Relaxed structures: Ba2SrTi3O9

Hydrostatic pressure was applied to Ba2SrTi3O9. The atoms and the lattice relaxed at each pressure.

Ba2SrTi3O9 (Cmmm), at 4 GPa, relaxed in r2SCAN (VASP):
{"group": "Cmmm", "cell": {"a": 5.579, "b": 16.719, "c": 3.941}, "sites": [["Ba", "4j", 0, 0.1668, 0.5], ["O", "2d", 0, 0, 0.5], ["O", "4e", 0.25, 0.25, 0], ["O", "4j", 0, 0.3365, 0.5], ["O", "8p", 0.2463, 0.4184, 0], ["Sr", "2c", 0, 0.5, 0.5], ["Ti", "2a", 0, 0, 0], ["Ti", "4i", 0, 0.335, 0]]}

Ba2SrTi3O9 (Cmmm), at 4 GPa, relaxed in PBE (VASP):
{"group": "Cmmm", "cell": {"a": 5.61, "b": 16.812, "c": 3.964}, "sites": [["Ba", "4j", 0, 0.1668, 0.5], ["O", "2d", 0, 0, 0.5], ["O", "4e", 0.25, 0.25, 0], ["O", "4j", 0, 0.3364, 0.5], ["O", "8p", 0.2466, 0.4183, 0], ["Sr", "2c", 0, 0.5, 0.5], ["Ti", "2a", 0, 0, 0], ["Ti", "4i", 0, 0.335, 0]]}

Ba2SrTi3O9 (Cmmm), at 8 GPa, relaxed in r2SCAN (VASP):
{"group": "Cmmm", "cell": {"a": 5.544, "b": 16.613, "c": 3.916}, "sites": [["Ba", "4j", 0, 0.1667, 0.5], ["O", "2d", 0, 0, 0.5], ["O", "4e", 0.25, 0.25, 0], ["O", "4j", 0, 0.3366, 0.5], ["O", "8p", 0.2462, 0.4185, 0], ["Sr", "2c", 0, 0.5, 0.5], ["Ti", "2a", 0, 0, 0], ["Ti", "4i", 0, 0.335, 0]]}

Ba2SrTi3O9 (Cmmm), at 8 GPa, relaxed in PBE (VASP):
{"group": "Cmmm", "cell": {"a": 5.571, "b": 16.695, "c": 3.936}, "sites": [["Ba", "4j", 0, 0.1667, 0.5], ["O", "2d", 0, 0, 0.5], ["O", "4e", 0.25, 0.25, 0], ["O", "4j", 0, 0.3364, 0.5], ["O", "8p", 0.2465, 0.4183, 0], ["Sr", "2c", 0, 0.5, 0.5], ["Ti", "2a", 0, 0, 0], ["Ti", "4i", 0, 0.3349, 0]]}

Ba2SrTi3O9 (Cmmm), at 12 GPa, relaxed in r2SCAN (VASP):
{"group": "Cmmm", "cell": {"a": 5.511, "b": 16.515, "c": 3.893}, "sites": [["Ba", "4j", 0, 0.1667, 0.5], ["O", "2d", 0, 0, 0.5], ["O", "4e", 0.25, 0.25, 0], ["O", "4j", 0, 0.3366, 0.5], ["O", "8p", 0.2461, 0.4185, 0], ["Sr", "2c", 0, 0.5, 0.5], ["Ti", "2a", 0, 0, 0], ["Ti", "4i", 0, 0.3349, 0]]}

Ba2SrTi3O9 (Cmmm), at 12 GPa, relaxed in PBE (VASP):
{"group": "Cmmm", "cell": {"a": 5.535, "b": 16.588, "c": 3.911}, "sites": [["Ba", "4j", 0, 0.1667, 0.5], ["O", "2d", 0, 0, 0.5], ["O", "4e", 0.25, 0.25, 0], ["O", "4j", 0, 0.3364, 0.5], ["O", "8p", 0.2464, 0.4184, 0], ["Sr", "2c", 0, 0.5, 0.5], ["Ti", "2a", 0, 0, 0], ["Ti", "4i", 0, 0.3349, 0]]}

Ba2SrTi3O9 (Cmmm), at 16 GPa, relaxed in r2SCAN (VASP):
{"group": "Cmmm", "cell": {"a": 5.481, "b": 16.424, "c": 3.872}, "sites": [["Ba", "4j", 0, 0.1666, 0.5], ["O", "2d", 0, 0, 0.5], ["O", "4e", 0.25, 0.25, 0], ["O", "4j", 0, 0.3366, 0.5], ["O", "8p", 0.246, 0.4185, 0], ["Sr", "2c", 0, 0.5, 0.5], ["Ti", "2a", 0, 0, 0], ["Ti", "4i", 0, 0.3349, 0]]}

Ba2SrTi3O9 (Cmmm), at 16 GPa, relaxed in PBE (VASP):
{"group": "Cmmm", "cell": {"a": 5.503, "b": 16.49, "c": 3.887}, "sites": [["Ba", "4j", 0, 0.1666, 0.5], ["O", "2d", 0, 0, 0.5], ["O", "4e", 0.25, 0.25, 0], ["O", "4j", 0, 0.3365, 0.5], ["O", "8p", 0.2462, 0.4184, 0], ["Sr", "2c", 0, 0.5, 0.5], ["Ti", "2a", 0, 0, 0], ["Ti", "4i", 0, 0.3348, 0]]}
